Tetragonal BaCo2PAs from first principles

BaCo2PAs was built from BaCu2PAs (I4mm; itself made from SrCu2As2 by substitution) by replacing Cu by Co.

The geometry is from PBEsol (VASP, 500 eV cutoff) under symmetry constraints. Values from the machine-learned potential SevenNet-0 follow a separate relaxation.

Computing times, on virtual CPUs of a shared server
Method | k-points | One run
PBEsol (VASP) | 10×10×10 | 3.1 min on 2 CPUs
SevenNet-0 | n/a | under 1 s on 1 CPU
One run is the wall time to compute the 5-atom cell from scratch, at fixed geometry with those k-points, plus any analysis of its bands, orbitals and charges, which differs between methods.

The density of states is a broadened average over interpolated bands, and can be 20% or more from the value at the Fermi level itself. The formation energy's elemental references include orthorhombic P. The spins were started parallel, and another order may lie lower.

The crystal is tetragonal (I4mm). Its primitive cell in POSCAR format:
BaCo2PAs
1.0
0 3.7885 0
3.7885 0 0
1.8942 1.8942 -6.3003
P Co As Ba
1 2 1 1
Direct
0.3422 0.3422 0.3156
0.256 0.756 0.488
0.756 0.256 0.488
0.6516 0.6516 0.6968
0.9942 0.9942 0.0116

At 0 K, SevenNet-0 finds no imaginary vibration in a supercell of 40 atoms.

Property | PBEsol | SevenNet-0
Formation energy (eV/atom) | −0.770 | −0.779
Spin moment per atom (μB) | 0.11 | n/a
Volume per atom (Å³) | 18.09 | 19.07
Bulk modulus (GPa) | n/a | 75
Density of states at E_F (states/eV per atom) | 0.87 | n/a

It has no band gap in PBEsol, and the states at the Fermi level are mainly Co d.